Relaxed structures: TaNiB

In TaNiB, every Ta atom was replaced by Ti or W. Each began in the structure of TaNiB, and the atoms and the lattice relaxed within its symmetry.

TaNiB (Cmcm), relaxed in optB88-vdW (VASP):
{"group": "Cmcm", "cell": {"a": 3.299, "b": 13.298, "c": 3.062}, "sites": [["B", "4c", 0, 0.4653, 0.25], ["Ni", "4c", 0, 0.2957, 0.25], ["Ta", "4c", 0, 0.0992, 0.25]]}

TiNiB (Cmcm), relaxed in PBEsol (our DFT code):
{"group": "Cmcm", "cell": {"a": 3.134, "b": 13.053, "c": 3.004}, "sites": [["B", "4c", 0, 0.4654, 0.25], ["Ni", "4c", 0, 0.299, 0.25], ["Ti", "4c", 0, 0.0996, 0.25]]}

TiNiB (Cmcm), relaxed in r2SCAN+rVV10 (our DFT code):
{"group": "Cmcm", "cell": {"a": 3.148, "b": 13.087, "c": 3.007}, "sites": [["B", "4c", 0, 0.4655, 0.75], ["Ni", "4c", 0, 0.299, 0.75], ["Ti", "4c", 0, 0.1001, 0.75]]}

WNiB (Cmcm), relaxed in PBEsol (our DFT code):
{"group": "Cmcm", "cell": {"a": 3.16, "b": 12.903, "c": 3.036}, "sites": [["B", "4c", 0, 0.4628, 0.75], ["Ni", "4c", 0, 0.2949, 0.75], ["W", "4c", 0, 0.0944, 0.75]]}

WNiB (Cmcm), relaxed in optB88-vdW (VASP):
{"group": "Cmcm", "cell": {"a": 3.207, "b": 13.018, "c": 3.052}, "sites": [["B", "4c", 0, 0.4635, 0.75], ["Ni", "4c", 0, 0.2948, 0.75], ["W", "4c", 0, 0.0944, 0.75]]}

WNiB (Cmcm), relaxed in r2SCAN+rVV10 (our DFT code):
{"group": "Cmcm", "cell": {"a": 3.157, "b": 12.916, "c": 3.038}, "sites": [["B", "4c", 0, 0.4627, 0.75], ["Ni", "4c", 0, 0.2947, 0.75], ["W", "4c", 0, 0.0944, 0.75]]}

WNiB (Cmcm), held on the lattice of TaNiB, relaxed in r2SCAN (our DFT code):
{"group": "Cmcm", "cell": {"a": 3.267, "b": 13.208, "c": 3.053}, "sites": [["B", "4c", 0, 0.4631, 0.75], ["Ni", "4c", 0, 0.2959, 0.75], ["W", "4c", 0, 0.093, 0.75]]}

WNiB (Cmcm), held on the lattice of TaNiB, relaxed in PBEsol (our DFT code):
{"group": "Cmcm", "cell": {"a": 3.255, "b": 13.164, "c": 3.045}, "sites": [["B", "4c", 0, 0.463, 0.75], ["Ni", "4c", 0, 0.2958, 0.75], ["W", "4c", 0, 0.0933, 0.75]]}

WNiB (Cmcm), held on the lattice of TaNiB, relaxed in r2SCAN+rVV10 (our DFT code):
{"group": "Cmcm", "cell": {"a": 3.259, "b": 13.178, "c": 3.046}, "sites": [["B", "4c", 0, 0.463, 0.75], ["Ni", "4c", 0, 0.2956, 0.75], ["W", "4c", 0, 0.0933, 0.75]]}
